Relaxed structures: Hf2ZrTiO8

In Hf2ZrTiO8, every Hf atom was replaced by Si or Ge. Each began in the structure of Hf2ZrTiO8, and the atoms and the lattice relaxed within its symmetry.

Hf2ZrTiO8 (Cmm2), relaxed in HSE06 (VASP):
{"group": "Cmm2", "cell": {"a": 6.726, "b": 6.751, "c": 6.312}, "sites": [["Hf", "2a", 0, 0, 0.7511], ["Hf", "2b", 0, 0.5, 0.0042], ["O", "4d", 0.1947, 0.5, 0.7523], ["O", "4d", 0.2046, 0.5, 0.2477], ["O", "4e", 0, 0.1886, 0.4885], ["O", "4e", 0, 0.1906, 0.0113], ["Ti", "2a", 0, 0, 0.2496], ["Zr", "2b", 0, 0.5, 0.4955]]}

Hf2ZrTiO8 (Cmm2), relaxed in r2SCAN (VASP):
{"group": "Cmm2", "cell": {"a": 6.74, "b": 6.765, "c": 6.327}, "sites": [["Hf", "2a", 0, 0, 0.7512], ["Hf", "2b", 0, 0.5, 0.0039], ["O", "4d", 0.1953, 0.5, 0.7528], ["O", "4d", 0.2047, 0.5, 0.2472], ["O", "4e", 0, 0.189, 0.4894], ["O", "4e", 0, 0.1913, 0.0104], ["Ti", "2a", 0, 0, 0.2493], ["Zr", "2b", 0, 0.5, 0.4957]]}

Hf2ZrTiO8 (Cmm2), relaxed in MS-PBEl (VASP):
{"group": "Cmm2", "cell": {"a": 6.78, "b": 6.806, "c": 6.343}, "sites": [["Hf", "2a", 0, 0, 0.7513], ["Hf", "2b", 0, 0.5, 0.0037], ["O", "4d", 0.1952, 0.5, 0.7528], ["O", "4d", 0.2037, 0.5, 0.2473], ["O", "4e", 0, 0.189, 0.4898], ["O", "4e", 0, 0.1913, 0.01], ["Ti", "2a", 0, 0, 0.2494], ["Zr", "2b", 0, 0.5, 0.4959]]}

Si2ZrTiO8 (Cmm2), unstable to distortion according to a learned potential, relaxed in MS-PBEl (VASP):
{"group": "Cmm2", "cell": {"a": 6.239, "b": 6.4, "c": 5.905}, "sites": [["O", "4d", 0.1895, 0.5, 0.2125], ["O", "4d", 0.2037, 0.5, 0.7786], ["O", "4e", 0, 0.1775, 0.5263], ["O", "4e", 0, 0.199, 0.986], ["Si", "2a", 0, 0, 0.7628], ["Si", "2b", 0, 0.5, 0.9909], ["Ti", "2a", 0, 0, 0.2363], ["Zr", "2b", 0, 0.5, 0.503]]}

Ge2ZrTiO8 (Cmm2), relaxed in MS-PBEl (VASP):
{"group": "Cmm2", "cell": {"a": 6.452, "b": 6.566, "c": 6.065}, "sites": [["Ge", "2a", 0, 0, 0.7588], ["Ge", "2b", 0, 0.5, 0.9961], ["O", "4d", 0.195, 0.5, 0.2266], ["O", "4d", 0.2017, 0.5, 0.7683], ["O", "4e", 0, 0.1814, 0.5107], ["O", "4e", 0, 0.1974, 0.9966], ["Ti", "2a", 0, 0, 0.2402], ["Zr", "2b", 0, 0.5, 0.5007]]}

Ge2ZrTiO8 (Cmm2), held on the lattice of Hf2ZrTiO8, relaxed in HSE06 (VASP):
{"group": "Cmm2", "cell": {"a": 6.726, "b": 6.751, "c": 6.312}, "sites": [["Ge", "2a", 0, 0, 0.7452], ["Ge", "2b", 0, 0.5, 0.0004], ["O", "4d", 0.1904, 0.5, 0.2275], ["O", "4d", 0.1937, 0.5, 0.7728], ["O", "4e", 0, 0.1825, 0.5178], ["O", "4e", 0, 0.1871, 0.9973], ["Ti", "2a", 0, 0, 0.2178], ["Zr", "2b", 0, 0.5, 0.5058]]}

Ge2ZrTiO8 (Cmm2), held on the lattice of Hf2ZrTiO8, relaxed in PBEsol (VASP):
{"group": "Cmm2", "cell": {"a": 6.731, "b": 6.749, "c": 6.302}, "sites": [["Ge", "2a", 0, 0, 0.7484], ["Ge", "2b", 0, 0.5, 0.0001], ["O", "4d", 0.1914, 0.5, 0.2297], ["O", "4d", 0.195, 0.5, 0.7693], ["O", "4e", 0, 0.1817, 0.5127], ["O", "4e", 0, 0.1892, 0.9992], ["Ti", "2a", 0, 0, 0.2268], ["Zr", "2b", 0, 0.5, 0.5029]]}

Ge2ZrTiO8 (Cmm2), held on the lattice of Hf2ZrTiO8, relaxed in r2SCAN (VASP):
{"group": "Cmm2", "cell": {"a": 6.74, "b": 6.765, "c": 6.327}, "sites": [["Ge", "2a", 0, 0, 0.7487], ["Ge", "2b", 0, 0.5, 0.9996], ["O", "4d", 0.1908, 0.5, 0.2281], ["O", "4d", 0.195, 0.5, 0.771], ["O", "4e", 0, 0.1816, 0.515], ["O", "4e", 0, 0.189, 0.9972], ["Ti", "2a", 0, 0, 0.2248], ["Zr", "2b", 0, 0.5, 0.5043]]}

Ge2ZrTiO8 (Cmm2), held on the lattice of Hf2ZrTiO8, relaxed in MS-PBEl (VASP):
{"group": "Cmm2", "cell": {"a": 6.78, "b": 6.806, "c": 6.343}, "sites": [["Ge", "2a", 0, 0, 0.7501], ["Ge", "2b", 0, 0.5, 0.0002], ["O", "4d", 0.1904, 0.5, 0.2296], ["O", "4d", 0.194, 0.5, 0.7689], ["O", "4e", 0, 0.1806, 0.5117], ["O", "4e", 0, 0.1885, 0.997], ["Ti", "2a", 0, 0, 0.2306], ["Zr", "2b", 0, 0.5, 0.5047]]}
